Relaxed structures: Cu2Al2SeTe3

In Cu2Al2SeTe3, every Cu atom was replaced by Li, Au or Hg. Each began in the structure of Cu2Al2SeTe3, and the atoms and the lattice relaxed within its symmetry.

Cu2Al2SeTe3 (C2), relaxed in PBEsol (VASP):
{"group": "C2", "cell": {"a": 13.073, "b": 5.888, "c": 5.898, "beta": 116.33}, "sites": [["Al", "4c", 0.1204, 0.4746, 0.3826], ["Cu", "4c", 0.1194, 0.0012, 0.8565], ["Se", "2b", 0, 0.2326, 0.5], ["Te", "2a", 0, 0.7462, 0], ["Te", "4c", 0.2497, 0.7366, 0.7626]]}

Cu2Al2SeTe3 (C2), relaxed in SG4 (VASP):
{"group": "C2", "cell": {"a": 13.032, "b": 5.876, "c": 5.886, "beta": 116.31}, "sites": [["Al", "4c", 0.1204, 0.4744, 0.3826], ["Cu", "4c", 0.1191, 0.0017, 0.8562], ["Se", "2b", 0, 0.2328, 0.5], ["Te", "2a", 0, 0.7457, 0], ["Te", "4c", 0.2495, 0.7364, 0.7625]]}

Cu2Al2SeTe3 (C2), relaxed in LDA (SIESTA):
{"group": "C2", "cell": {"a": 13.044, "b": 5.871, "c": 5.873, "beta": 116.36}, "sites": [["Al", "4c", 0.1212, 0.4753, 0.3817], ["Cu", "4c", 0.1189, 0.0002, 0.8546], ["Se", "2b", 0, 0.2359, 0.5], ["Te", "2a", 0, 0.7456, 0], ["Te", "4c", 0.2499, 0.7355, 0.7625]]}

Li2Al2SeTe3 (C2), relaxed in r2SCAN (VASP):
{"group": "C2", "cell": {"a": 12.983, "b": 6.307, "c": 6.208, "beta": 117.3}, "sites": [["Al", "4c", 0.1214, 0.4762, 0.3821], ["Li", "4c", 0.1145, 0.0046, 0.8477], ["Se", "2b", 0, 0.266, 0.5], ["Te", "2a", 0, 0.7117, 0], ["Te", "4c", 0.2498, 0.7321, 0.7371]]}

Li2Al2SeTe3 (C2), relaxed in SG4 (VASP):
{"group": "C2", "cell": {"a": 12.821, "b": 6.281, "c": 6.172, "beta": 117.31}, "sites": [["Al", "4c", 0.1216, 0.476, 0.3822], ["Li", "4c", 0.1141, 0.0056, 0.8482], ["Se", "2b", 0, 0.2623, 0.5], ["Te", "2a", 0, 0.7137, 0], ["Te", "4c", 0.2492, 0.7321, 0.7404]]}

Li2Al2SeTe3 (C2), relaxed in LDA (SIESTA):
{"group": "C2", "cell": {"a": 12.878, "b": 6.196, "c": 6.084, "beta": 116.98}, "sites": [["Al", "4c", 0.1223, 0.4759, 0.3821], ["Li", "4c", 0.1143, 0.0049, 0.8478], ["Se", "2b", 0, 0.2591, 0.5], ["Te", "2a", 0, 0.7184, 0], ["Te", "4c", 0.2494, 0.7322, 0.7454]]}

Au2Al2SeTe3 (C2), relaxed in PBEsol (VASP):
{"group": "C2", "cell": {"a": 13.39, "b": 6.119, "c": 6.116, "beta": 116.59}, "sites": [["Al", "4c", 0.1189, 0.4745, 0.3842], ["Au", "4c", 0.123, 0.9999, 0.8734], ["Se", "2b", 0, 0.2506, 0.5], ["Te", "2a", 0, 0.7219, 0], ["Te", "4c", 0.2481, 0.7411, 0.7361]]}

Au2Al2SeTe3 (C2), relaxed in SG4 (VASP):
{"group": "C2", "cell": {"a": 13.336, "b": 6.109, "c": 6.107, "beta": 116.6}, "sites": [["Al", "4c", 0.1189, 0.4736, 0.3845], ["Au", "4c", 0.1227, 0.0015, 0.8759], ["Se", "2b", 0, 0.2493, 0.5], ["Te", "2a", 0, 0.72, 0], ["Te", "4c", 0.2472, 0.742, 0.7349]]}

Au2Al2SeTe3 (C2), relaxed in LDA (SIESTA):
{"group": "C2", "cell": {"a": 13.306, "b": 6.128, "c": 6.114, "beta": 116.7}, "sites": [["Al", "4c", 0.1204, 0.4739, 0.3846], ["Au", "4c", 0.1205, 0.0018, 0.8733], ["Se", "2b", 0, 0.2539, 0.5], ["Te", "2a", 0, 0.7157, 0], ["Te", "4c", 0.2469, 0.7413, 0.7343]]}

Hg2Al2SeTe3 (C2), unstable to distortion according to a learned potential, relaxed in PBEsol (VASP):
{"group": "C2", "cell": {"a": 11.03, "b": 7.269, "c": 7.129, "beta": 127.12}, "sites": [["Al", "4c", 0.1264, 0.4818, 0.3886], ["Hg", "4c", 0.0573, 0.9988, 0.8081], ["Se", "2b", 0, 0.2944, 0.5], ["Te", "2a", 0, 0.6787, 0], ["Te", "4c", 0.2499, 0.7347, 0.7222]]}

Hg2Al2SeTe3 (C2), unstable to distortion according to a learned potential, relaxed in SG4 (VASP) (doubtful: it relaxed to a cell whose proportions differ from the given one's by over 8%):
{"group": "C2", "cell": {"a": 10.718, "b": 7.357, "c": 7.104, "beta": 128.33}, "sites": [["Al", "4c", 0.1307, 0.4821, 0.3933], ["Hg", "4c", 0.0385, 0.997, 0.7896], ["Se", "2b", 0, 0.2948, 0.5], ["Te", "2a", 0, 0.6777, 0], ["Te", "4c", 0.2486, 0.7364, 0.7286]]}
